Cubic GdCo4P12 from first principles

The starting structure is that of PrFe4P12 (Im-3), with Pr replaced by Gd, and Fe replaced by Co.

VASP relaxed the atoms and the lattice in PBE+U, with PBE PAW potentials (P, Co, Gd), a 520 eV cutoff, Gaussian smearing of 0.1 eV, U = 6 eV on Gd f and 5×5×5 k-points along the computed cell's own vectors. The spins are collinear and spin–orbit coupling is left out, so no moment has an orbital part. An atom's moment is the part within a sphere round it, so the atoms' moments needn't add up to the cell's.

Computing times, on virtual CPUs of a shared server
Method | k-points | Work | Runs | Total CPU time
PBE+U (VASP) | 5×5×5 | 1 cell of 17 atoms, relaxed | 3 | 30 min
A total includes any relaxation, mostly from another method's geometry, and further runs for band edges, spin states, other properties or references, whose cells and meshes can differ.

The PBE+U formation energy is against the pure elements, each relaxed by the same method, and has no fitted corrections. In a test on known compounds, such values lay typically 0.05 eV per atom from measured enthalpies, and over 0.18 in one case of ten. It doesn't show whether the crystal is stable against other compounds.

The crystal is cubic, Im-3 (No. 204), with a = 7.803 Å. These and the sites are of the conventional cell, and the computed one has 17 atoms.

Element | Site | Position | Spin moment in PBE+U (μB)
P | 24g | 0, 0.1475, 0.3524 | 0.01
Co | 8c | 1/4, 1/4, 1/4 | 0.06
Gd | 2a | 0, 0, 0 | 6.99

Property | Method and value
Net spin moment of the 17-atom cell | PBE+U gives 7.91 μB
Formation energy | PBE+U gives −0.552 eV/atom
Volume | PBE+U gives 13.97 Å³ per atom

In PBE+U the state given has parallel spins, and no gap or one of under 0.1 eV. Its spins started with sizes of 2.5 μB on Co and 7 μB on Gd. The crystal was first relaxed from a start with the spin of Gd opposed to those of the 3d metals, and one other pattern of signs was then tried at that geometry. That ended with much the same moments as the first. An order that wasn't tried may lie lower. The relaxation kept the symmetry of the atoms and their starting spins. Any distortions of under 0.02 Å were then averaged out.